Relaxed structures: YSi2NbO8

In YSi2NbO8, every Y atom was replaced by Al, Sc or La. Each began in the structure of YSi2NbO8, and the atoms and the lattice relaxed within its symmetry.

AlSi2NbO8 (I-4m2), relaxed in r2SCAN (VASP) (doubtful):
{"group": "I-4m2", "cell": {"a": 6.236, "c": 5.98}, "sites": [["Al", "2a", 0, 0, 0], ["Nb", "2c", 0, 0.5, 0.25], ["O", "8i", 0, 0.193, 0.3222], ["O", "8i", 0, 0.3049, 0.9337], ["Si", "2b", 0, 0, 0.5], ["Si", "2d", 0, 0.5, 0.75]]}

LaSi2NbO8 (I-4m2), held on the lattice of YSi2NbO8, relaxed in PBE (VASP):
{"group": "I-4m2", "cell": {"a": 6.734, "c": 5.987}, "sites": [["La", "2a", 0, 0, 0], ["Nb", "2c", 0, 0.5, 0.25], ["O", "8i", 0, 0.2002, 0.3421], ["O", "8i", 0, 0.331, 0.9416], ["Si", "2b", 0, 0, 0.5], ["Si", "2d", 0, 0.5, 0.75]]}
